AgTl2CrCl6 (C2/m)

The starting structure is a calculated one from the Open Quantum Materials Database.

Our DFT code relaxed the cell in PBEsol, with our DFT code's soft PAW datasets, plane waves to 420 eV, Gaussian smearing of 0.02 eV. That geometry also served for the hybrid HSE06 (our DFT code). A copy was also relaxed with the machine-learned potential PET-OMat-S.

Computing times, on virtual CPUs of a shared AMD EPYC server
Method | k-points | One run
PBEsol (our DFT code) | 5×5×5 | 83 s on 1 CPU
r2SCAN (VASP) | 5×5×5 | not given
mBEEF (VASP) | 5×5×5 | not given
HISS (our DFT code) | 3×3×3 | 68 s on 2 CPUs
HSE06 (our DFT code) | 3×3×3 | 58 s on 2 CPUs
PET-OMat-S | n/a | under 1 s on 1 CPU
PBEsol+DMFT (w2dynamics) | 6×6×6 | not given
One run is the wall time to compute the 10-atom cell from scratch, at fixed geometry with those k-points, plus any analysis of its bands, orbitals and charges, which differs between methods. DMFT's k-points and times are for primitive cells, which can have fewer atoms, and one run covers its bands and all the iterations of its loop.

Spin-orbit coupling is left out of the properties listed below, though the crystal holds Tl. Bulk AgTl2CrCl6 was computed with parallel spins. At its relaxed geometry under PBEsol, the lower of two antiparallel starts ends within 15 meV per magnetic atom, so the true order is left open.

The crystal is monoclinic (C2/m). Its primitive cell in extended XYZ format, in Å:
10
Lattice="5.9784 -3.4458 -0.0059 5.9784 3.4458 -0.0059 -4.1553 0 5.8024" pbc="T T T"
Cl 2.316 0 1.18
Cl 5.485 0 4.61
Cl 5.116 -1.644 1.762
Cl 2.685 1.644 4.029
Cl 2.685 -1.644 4.029
Cl 5.116 1.644 1.762
Cr 3.901 0 2.895
Ag 0 0 0
Tl -0.118 0 4.314
Tl 7.919 0 1.477

Tl has 5 Cl at 3.18 to 3.26 Å; Cr has 6 Cl at 2.33 to 2.34 Å; Ag has 6 Cl at 2.60 to 2.67 Å.

At 0 K, PBEsol finds it unstable against strain.

Property | PBEsol | HSE06 | PET-OMat-S
Band gap (eV) | 0.89 | 2.67 | n/a
Formation energy (eV/atom) | −0.963 | n/a | −1.129
Spin moment per atom (μB) | 0.30 | 0.30 | n/a
Volume per atom (Å³) | 23.89 | n/a | 25.97
Highest TO phonon at Γ (cm⁻¹) | 308 | n/a | 280

In PBEsol the valence edge is mainly Cr d and Cl p; the conduction edge is mainly Cr d. Dynamical mean-field theory (PBEsol+DMFT in w2dynamics; U = 5.7 eV and J = 0.7 eV on Cr d; a static U of 4 eV on Cl p) describes the paramagnet at 600 K. Such results depend on U and J, and a gap is typically 0.6 eV off. The paramagnet is an insulator, whose states are 29% Cr d just below the gap and 64% just above. It has a gap of about 1.8 eV and unscreened d moments of up to 3.1 μB.